Relaxed structures: YNi2B2C

In YNi2B2C, every Y atom was replaced by La or Lu. Each began in the structure of YNi2B2C, and the atoms and the lattice relaxed within its symmetry.

LaNi2B2C (I4/mmm), relaxed in PBE (CP2K):
{"group": "I4/mmm", "cell": {"a": 3.797, "c": 9.849}, "sites": [["B", "4e", 0, 0, 0.1517], ["C", "2a", 0, 0, 0], ["La", "2b", 0, 0, 0.5], ["Ni", "4d", 0, 0.5, 0.25]]}
